Relaxed structures: AsSI

Biaxial strain was applied to AsSI in the (001) plane. Positive strain is tensile. Indices refer to the conventional cell of the ordered crystal (Pnma). The atoms and the rest of the lattice relaxed, so that the only stress is the imposed one.

AsSI (Pnma), -2% biaxial strain in the (001) plane, relaxed in r2SCAN+D3(BJ) (VASP):
{"group": "Pnma", "cell": {"a": 8.337, "b": 3.782, "c": 10.18}, "sites": [["As", "4c", 0.0946, 0.25, 0.8782], ["I", "4c", 0.0204, 0.25, 0.3194], ["S", "4c", 0.1565, 0.75, 0.0358]]}

AsSI (Pnma), -2% biaxial strain in the (001) plane, relaxed in rev-vdW-DF2 (VASP):
{"group": "Pnma", "cell": {"a": 8.222, "b": 3.789, "c": 10.175}, "sites": [["As", "4c", 0.1017, 0.25, 0.8785], ["I", "4c", 0.0202, 0.25, 0.3216], ["S", "4c", 0.1603, 0.75, 0.0383]]}

AsSI (Pnma), -1% biaxial strain in the (001) plane, relaxed in r2SCAN+D3(BJ) (VASP):
{"group": "Pnma", "cell": {"a": 8.422, "b": 3.82, "c": 10.106}, "sites": [["As", "4c", 0.0933, 0.25, 0.8776], ["I", "4c", 0.0195, 0.25, 0.3204], ["S", "4c", 0.1549, 0.75, 0.0356]]}

AsSI (Pnma), -1% biaxial strain in the (001) plane, relaxed in rev-vdW-DF2 (VASP):
{"group": "Pnma", "cell": {"a": 8.306, "b": 3.828, "c": 10.091}, "sites": [["As", "4c", 0.1003, 0.25, 0.8779], ["I", "4c", 0.0193, 0.25, 0.3227], ["S", "4c", 0.1585, 0.75, 0.0382]]}

AsSI (Pnma), +1% biaxial strain in the (001) plane, relaxed in r2SCAN+D3(BJ) (VASP):
{"group": "Pnma", "cell": {"a": 8.592, "b": 3.897, "c": 9.967}, "sites": [["As", "4c", 0.0906, 0.25, 0.8768], ["I", "4c", 0.0173, 0.25, 0.322], ["S", "4c", 0.1518, 0.75, 0.0352]]}

AsSI (Pnma), +1% biaxial strain in the (001) plane, relaxed in rev-vdW-DF2 (VASP):
{"group": "Pnma", "cell": {"a": 8.473, "b": 3.905, "c": 9.94}, "sites": [["As", "4c", 0.0973, 0.25, 0.8768], ["I", "4c", 0.0175, 0.25, 0.3246], ["S", "4c", 0.1553, 0.75, 0.0377]]}

AsSI (Pnma), +2% biaxial strain in the (001) plane, relaxed in r2SCAN+D3(BJ) (VASP):
{"group": "Pnma", "cell": {"a": 8.677, "b": 3.936, "c": 9.905}, "sites": [["As", "4c", 0.0891, 0.25, 0.8764], ["I", "4c", 0.0163, 0.25, 0.3227], ["S", "4c", 0.1504, 0.75, 0.0349]]}

AsSI (Pnma), +2% biaxial strain in the (001) plane, relaxed in rev-vdW-DF2 (VASP):
{"group": "Pnma", "cell": {"a": 8.557, "b": 3.944, "c": 9.874}, "sites": [["As", "4c", 0.0957, 0.25, 0.8763], ["I", "4c", 0.0164, 0.25, 0.3254], ["S", "4c", 0.1538, 0.75, 0.0374]]}

AsSI (Pnma), +2% biaxial strain in the (001) plane, other dimensions held, relaxed in r2SCAN+D3(BJ) (VASP):
{"group": "Pnma", "cell": {"a": 8.677, "b": 3.936, "c": 10.032}, "sites": [["As", "4c", 0.0877, 0.25, 0.8772], ["I", "4c", 0.0178, 0.25, 0.3199], ["S", "4c", 0.1509, 0.75, 0.0334]]}

AsSI (Pnma), +2% biaxial strain in the (001) plane, other dimensions held, relaxed in rev-vdW-DF2 (VASP):
{"group": "Pnma", "cell": {"a": 8.557, "b": 3.944, "c": 10.011}, "sites": [["As", "4c", 0.0941, 0.25, 0.877], ["I", "4c", 0.0178, 0.25, 0.3226], ["S", "4c", 0.1545, 0.75, 0.0357]]}
